Crystal record: HfTiB2 (Pmn21)

The starting structure is that of TiB (Pnma), with half of the Ti replaced by Hf in one ordered arrangement.

Method
Structure relaxed by PBEsol in a DFT program. Relaxed separately: the machine-learned potential PET-OMat-S.

Computing times, on virtual CPUs of a shared Intel Xeon (Granite Rapids) server
Method | k-points | One run
PBEsol | 11×6×7 | 94 s on 1 CPU
r2SCAN+SOC | 11×6×7 | 6.7 min on 2 CPUs
PET-OMat-S | n/a | under 1 s on 1 CPU
One run is the wall time to compute the 8-atom cell from scratch, at fixed geometry with those k-points, plus any analysis of its bands, orbitals and charges, which differs between methods.

The density of states is a broadened average over interpolated bands, and can be 20% or more from the value at the Fermi level itself.

Structure
Orthorhombic, Pmn21 (No. 31), with a = 3.123 Å, b = 6.268 Å, c = 4.730 Å
B 2a (0, 0.211, 0.909), 2a (0, 0.730, 0.600)
Ti 2a (0, 0.067, 0.372)
Hf 2a (0, 0.580, 0.119)

Stability
At 0 K, PBEsol finds no imaginary vibration at the zone centre.

Properties
Property | PBEsol | PET-OMat-S
Formation energy (eV/atom) | −0.805 | −0.757
Volume per atom (Å³) | 11.57 | 11.86
Bulk modulus (GPa) | 209 | 188
Density of states at E_F (states/eV per atom) | 0.51 | n/a
Shear modulus (GPa) | 180 | 157
Highest phonon at Γ (cm⁻¹) | 725 | 718

It has no band gap in PBEsol, and the states at the Fermi level are mainly Ti d and Hf d.